Relaxed structures: SnSi6C7

In SnSi6C7, every Sn atom was replaced by Ge or Hf. Each began in the structure of SnSi6C7, and the atoms and the lattice relaxed within its symmetry.

GeSi6C7 (R3m), held on the lattice of SnSi6C7, relaxed in PBE:
{"group": "R3m", "cell": {"a": 3.166, "c": 54.628}, "sites": [["C", "3a", 0, 0, 0.034], ["C", "3a", 0, 0, 0.2261], ["C", "3a", 0, 0, 0.3206], ["C", "3a", 0, 0, 0.4652], ["C", "3a", 0, 0, 0.6068], ["C", "3a", 0, 0, 0.7515], ["C", "3a", 0, 0, 0.8457], ["Ge", "3a", 0, 0, 0.714], ["Si", "3a", 0, 0, 0.1907], ["Si", "3a", 0, 0, 0.2852], ["Si", "3a", 0, 0, 0.4297], ["Si", "3a", 0, 0, 0.5713], ["Si", "3a", 0, 0, 0.8103], ["Si", "3a", 0, 0, 0.9989]]}
